TaTi2SnSe8 (P3m1)

The starting structure is that of SnSe2 (P-3m1), with 1/2 of the Sn replaced by Ti and 1/4 of the Sn replaced by Ta in one ordered arrangement.

How was it computed?
The geometry is from r2SCAN+D3(BJ) (our DFT code, 500 eV cutoff) under symmetry constraints. Single-point runs followed with the hybrid HISS (our DFT code). Values from rVV10 (our DFT code) follow a separate relaxation.

Computing times, on virtual CPUs of a shared AMD EPYC server
Method | k-points | One run
r2SCAN+D3(BJ) (our DFT code) | 10×10×1 | 82 s on 1 CPU
r2SCAN+D3(BJ) (VASP) | 10×10×1 | not given
rVV10 (our DFT code) | 10×10×1 | 49 s on 1 CPU
r2SCAN+rVV10+SOC (our DFT code) | 10×10×1 | 66 s on 4 CPUs
OFR2 (VASP) | 10×10×1 | not given
HISS (our DFT code) | 10×10×1 | 83 s on 6 CPUs
HSE06+D3(BJ) (our DFT code) | 10×10×1 | 86 s on 6 CPUs
One run is the wall time to compute the 12-atom cell from scratch, at fixed geometry with those k-points, plus any analysis of its bands, orbitals and charges, which differs between methods.

HISS tends to make a metal's bands too wide and its moments too large, so a GGA is often nearer to measurement. HISS is a doubly range-separated hybrid on PBE, with exact exchange only at middle range. The density of states is a broadened average over interpolated bands, and can be 20% or more from the value at the Fermi level itself.

Where are the atoms?
data_TaTi2SnSe8
_symmetry_space_group_name_H-M 'P3m1'
_symmetry_Int_Tables_number 156
_cell_length_a 3.605
_cell_length_b 3.605
_cell_length_c 24.556
_cell_angle_alpha 90
_cell_angle_beta 90
_cell_angle_gamma 120
loop_
_atom_site_label
_atom_site_fract_x
_atom_site_fract_y
_atom_site_fract_z
Ti1 0 0 0.255
Ti2 0 0 0.4982
Se1 0.6667 0.3333 0.194
Se2 0.3333 0.6667 0.0682
Se3 0.6667 0.3333 0.4377
Se4 0.3333 0.6667 0.3158
Se5 0.6667 0.3333 0.6811
Se6 0.3333 0.6667 0.5593
Se7 0.6667 0.3333 0.9342
Se8 0.3333 0.6667 0.8098
Sn1 0 0 0.0014
Ta1 0 0 0.7454

What does the calculation predict?
Property | r2SCAN+D3(BJ) | rVV10 | HISS
Formation energy (eV/atom) | −0.960 | −0.763 | n/a
Bulk modulus (GPa) | n/a | 38 | n/a
Density of states within 0.4 eV of E_F (states/eV per atom) | 0.33 | 0.42 | 0.22
Shear modulus (GPa) | n/a | 22 | n/a

What is known of its stability?
At 0 K, rVV10 finds no imaginary vibration at the zone centre.